Computed properties of In2AsP (P4/nmm)

In2AsP was built from InP (Fm-3m) by making a 2 + 2 superlattice of P and As (001) planes.

The geometry is from r2SCAN (VASP, 450 eV cutoff) under symmetry constraints. Single-point runs followed with the hybrid HSE06 (VASP). Values from PBEsol (VASP) follow a separate relaxation.

Computing times, on virtual CPUs of a shared Intel Xeon server
Method | k-points | One run
r2SCAN (VASP) | 9×9×3 | not given
PBEsol (VASP) | 9×9×3 | not given
rSCAN (GPAW) | 9×9×3 | 3.9 min on 4 CPUs
HSE06 (VASP) | 10×10×4 | not given
HSE12 (VASP) | 10×10×4 | not given
RPA@r2SCAN (VASP) | n/a | not given
One run is the wall time to compute the 8-atom cell from scratch, at fixed geometry with those k-points, plus any analysis of its bands, orbitals and charges, which differs between methods. HSE06 (VASP) takes its exact exchange from every second k-point along each axis. HSE12 (VASP) takes its exact exchange from every second k-point along each axis. The RPA's time for a cell covers about twenty starts of its program, on the primitive cell and several k-meshes, which count as one run.

r2SCAN: This metal's shear constants change too much with the k-mesh or smearing to give. The formation energy's elemental references include orthorhombic P. HSE06 tends to make a metal's bands too wide and its moments too large, so a GGA is often nearer to measurement. The density of states is a broadened average over interpolated bands, and can be 20% or more from the value at the Fermi level itself.

Formation energy (eV/atom): r2SCAN gives −0.115, PBEsol gives −0.038
Volume per atom (Å³): r2SCAN gives 21.91, PBEsol gives 21.51
Bulk modulus (GPa): r2SCAN gives 76, PBEsol gives 76
Density of states within 0.4 eV of E_F (states/eV per atom): r2SCAN gives 0.48, HSE06 gives 0.41, PBEsol gives 0.50

It has no band gap in r2SCAN, and the states at the Fermi level are mainly As p and P p. It has none in HSE06 or HSE12 either. The tight-binding model GFN1-xTB disagrees on the volume per atom, giving 19.64 Å³.

A sample of this composition has been made, with a cell that fits F-43m (quoted by Kekelidze et al., 2022).

At 0 K, PBEsol finds no imaginary vibration at the zone centre. The RPA's numerical error is about 5 meV per atom in a crystal with a clear gap and 15 in one without, or at times three times that, so it doesn't resolve smaller differences. In RPA@r2SCAN (VASP), at the r2SCAN geometry, this crystal's formation energy from the elements is −0.064 eV/atom.

The crystal is tetragonal (P4/nmm). Its primitive cell in JSON:
{"lattice_angstrom": [[0.0, -3.9507, 0.0], [-3.9507, 0.0, 0.0], [0.0, 0.0, -11.2315]], "species": ["As", "As", "P", "P", "In", "In", "In", "In"], "fractional": [[0.5, 0.5, 0.0016], [0.0, 0.0, 0.7484], [0.5, 0.5, 0.4975], [0.0, 0.0, 0.2525], [0.0, 0.0, 0.0071], [0.0, 0.0, 0.4945], [0.5, 0.5, 0.2555], [0.5, 0.5, 0.7429]]}